BiVO3 (P4mm)

This crystal was built from BiCoO3 (P4mm) by replacing Co by Ni, then replacing Ni by V.

PBE: plane-wave DFT (Quantum ESPRESSO), gave the structure
MACE-MPA-0: machine-learned potential, relaxed for itself
PBEsol: plane-wave DFT (VASP), relaxed for itself

Computing times, on virtual CPUs of a shared server
Method | k-points | One run
PBE (Quantum ESPRESSO) | 11×11×10 | 2 min on 4 CPUs
PBEsol (VASP) | 11×11×10 | not given
MACE-MPA-0 | n/a | under 1 s on 1 CPU
One run is the wall time to compute the 5-atom cell from scratch, at fixed geometry with those k-points, plus any analysis of its bands, orbitals and charges, which differs between methods.

A machine-learned potential finds that this structure, once disturbed, distorts and gains at least 40 meV per atom. The density of states is a broadened average over interpolated bands, and can be 20% or more from the value at the Fermi level itself. PBE often misses the gap of magnetic compounds like this one. Bulk BiVO3 was computed with parallel spins. At its relaxed geometry under PBE, the lower of two antiparallel starts ends within 15 meV per magnetic atom, so the true order is left open.

data_BiVO3
_symmetry_space_group_name_H-M 'P4mm'
_symmetry_Int_Tables_number 99
_cell_length_a 4.043
_cell_length_b 4.043
_cell_length_c 3.858
_cell_angle_alpha 90
_cell_angle_beta 90
_cell_angle_gamma 90
loop_
_atom_site_label
_atom_site_fract_x
_atom_site_fract_y
_atom_site_fract_z
O1 0 0.5 0.6999
O2 0.5 0.5 0.1627
V1 0.5 0.5 0.6411
Bi1 0 0 0.025

At 0 K, MACE-MPA-0 finds it unstable, with imaginary vibration at the zone centre (down to 99i cm⁻¹).

Property | PBE | MACE-MPA-0 | PBEsol
Formation energy (eV/atom) | −1.652 | n/a | −1.770
Spin moment per atom (μB) | 0.37 | n/a | 0.37
Volume per atom (Å³) | 12.62 | 13.15 | 12.10
Density of states at E_F (states/eV per atom) | 0.40 | n/a | 0.45

It has no band gap in PBE, and the states at the Fermi level are mainly V d.